Relaxed structures: BaSrZrGeO6

One point defect at a time was put into BaSrZrGeO6: Sr vacancy; Sr-on-Ba antisite. The perfect cell has 40 atoms. Its lattice was held, and the atoms relaxed.

A neutral Sr vacancy in BaSrZrGeO6 (F-43m), 40-atom cell, relaxed in r2SCAN (VASP):
{"group": "P-43m", "cell": {"a": 8.017}, "sites": [["Ba", "1b", 0.5, 0.5, 0.5], ["Ba", "3d", 0, 0, 0.5], ["Ge", "4e", 0.2507, 0.2507, 0.2507], ["O", "12i", 0.0135, 0.2587, 0.2587], ["O", "12i", 0.2515, 0.2515, 0.4912], ["Sr", "3c", 0, 0.5, 0.5], ["Zr", "4e", 0.2439, 0.2439, 0.7561]]}

A neutral Sr vacancy in BaSrZrGeO6 (F-43m), 40-atom cell, relaxed in PBEsol (GPAW):
{"group": "P-43m", "cell": {"a": 7.991}, "sites": [["Ba", "1b", 0.5, 0.5, 0.5], ["Ba", "3d", 0, 0, 0.5], ["Ge", "4e", 0.2505, 0.2505, 0.2505], ["O", "12i", 0.0119, 0.259, 0.259], ["O", "12i", 0.2516, 0.2516, 0.4922], ["Sr", "3c", 0, 0.5, 0.5], ["Zr", "4e", 0.2445, 0.2445, 0.7555]]}

A neutral Sr-on-Ba antisite in BaSrZrGeO6 (F-43m), 40-atom cell, relaxed in r2SCAN (VASP):
{"group": "P-43m", "cell": {"a": 8.017}, "sites": [["Ba", "3d", 0, 0, 0.5], ["Ge", "4e", 0.2511, 0.2511, 0.2511], ["O", "12i", 0.0111, 0.251, 0.251], ["O", "12i", 0.2528, 0.2528, 0.4895], ["Sr", "1a", 0, 0, 0], ["Sr", "1b", 0.5, 0.5, 0.5], ["Sr", "3c", 0, 0.5, 0.5], ["Zr", "4e", 0.2511, 0.2511, 0.7489]]}

A neutral Sr-on-Ba antisite in BaSrZrGeO6 (F-43m), 40-atom cell, relaxed in PBEsol (GPAW):
{"group": "P-43m", "cell": {"a": 7.991}, "sites": [["Ba", "3d", 0, 0, 0.5], ["Ge", "4e", 0.2508, 0.2508, 0.2508], ["O", "12i", 0.0098, 0.2509, 0.2509], ["O", "12i", 0.2527, 0.2527, 0.4906], ["Sr", "1a", 0, 0, 0], ["Sr", "1b", 0.5, 0.5, 0.5], ["Sr", "3c", 0, 0.5, 0.5], ["Zr", "4e", 0.2512, 0.2512, 0.7488]]}
